Relaxed structures: RbKPdBr4

One point defect at a time was put into RbKPdBr4: K vacancy; K-on-Rb antisite; Pd vacancy. The perfect cell has 28 atoms. Its lattice was held, and the atoms relaxed.

RbKPdBr4 (Pmmm), relaxed in PBEsol:
{"group": "Pmmm", "cell": {"a": 4.404, "b": 7.328, "c": 7.531}, "sites": [["Br", "4v", 0.5, 0.2362, 0.2729], ["K", "1g", 0, 0.5, 0.5], ["Pd", "1d", 0.5, 0, 0.5], ["Rb", "1a", 0, 0, 0]]}

A neutral K vacancy in RbKPdBr4 (Pmmm), 28-atom cell, spin-polarized, relaxed in r2SCAN:
{"group": "Fmmm", "cell": {"a": 14.876, "b": 15.316, "c": 17.631}, "sites": [["Br", "32p", 0.1301, 0.1129, 0.3747], ["Br", "32p", 0.136, 0.1124, 0.1276], ["K", "4b", 0, 0, 0.5], ["K", "8i", 0, 0, 0.2435], ["Pd", "16n", 0.2475, 0, 0.3731], ["Rb", "8e", 0.25, 0.25, 0], ["Rb", "8f", 0.25, 0.25, 0.25]]}

A neutral K vacancy in RbKPdBr4 (Pmmm), 28-atom cell, spin-polarized, relaxed in PBEsol:
{"group": "Fmmm", "cell": {"a": 14.656, "b": 15.061, "c": 17.615}, "sites": [["Br", "32p", 0.1295, 0.1136, 0.3747], ["Br", "32p", 0.1356, 0.1131, 0.1278], ["K", "4b", 0, 0, 0.5], ["K", "8i", 0, 0, 0.2438], ["Pd", "16n", 0.2473, 0, 0.3729], ["Rb", "8e", 0.25, 0.25, 0], ["Rb", "8f", 0.25, 0.25, 0.25]]}

A neutral K-on-Rb antisite in RbKPdBr4 (Pmmm), 28-atom cell, relaxed in r2SCAN:
{"group": "Fmmm", "cell": {"a": 14.876, "b": 15.316, "c": 17.631}, "sites": [["Br", "32p", 0.1171, 0.1348, 0.1219], ["Br", "32p", 0.1175, 0.1386, 0.3745], ["K", "4a", 0, 0, 0], ["K", "8e", 0.25, 0.25, 0], ["K", "8f", 0.25, 0.25, 0.25], ["Pd", "16m", 0, 0.2482, 0.1236], ["Rb", "4b", 0, 0, 0.5], ["Rb", "8i", 0, 0, 0.2493]]}

A neutral K-on-Rb antisite in RbKPdBr4 (Pmmm), 28-atom cell, relaxed in PBEsol:
{"group": "Fmmm", "cell": {"a": 14.656, "b": 15.061, "c": 17.615}, "sites": [["Br", "32p", 0.1175, 0.1343, 0.122], ["Br", "32p", 0.1179, 0.1378, 0.3745], ["K", "4a", 0, 0, 0], ["K", "8e", 0.25, 0.25, 0], ["K", "8f", 0.25, 0.25, 0.25], ["Pd", "16m", 0, 0.2484, 0.1237], ["Rb", "4b", 0, 0, 0.5], ["Rb", "8i", 0, 0, 0.2492]]}

A neutral Pd vacancy in RbKPdBr4 (Pmmm), 28-atom cell, spin-polarized, relaxed in r2SCAN:
{"group": "Fmmm", "cell": {"a": 14.876, "b": 15.316, "c": 17.631}, "sites": [["Br", "16o", 0.099, 0.1217, 0], ["Br", "16o", 0.1193, 0.1118, 0.5], ["Br", "32p", 0.1183, 0.1123, 0.2497], ["K", "16n", 0.2424, 0, 0.1234], ["Pd", "4b", 0, 0, 0.5], ["Pd", "8i", 0, 0, 0.2502], ["Rb", "16m", 0, 0.2433, 0.3719]]}

A neutral Pd vacancy in RbKPdBr4 (Pmmm), 28-atom cell, spin-polarized, relaxed in PBEsol:
{"group": "Fmmm", "cell": {"a": 14.656, "b": 15.061, "c": 17.615}, "sites": [["Br", "16o", 0.0992, 0.1223, 0], ["Br", "16o", 0.1198, 0.1124, 0.5], ["Br", "32p", 0.1188, 0.1129, 0.2497], ["K", "16n", 0.2418, 0, 0.1232], ["Pd", "4b", 0, 0, 0.5], ["Pd", "8i", 0, 0, 0.2502], ["Rb", "16m", 0, 0.2432, 0.372]]}
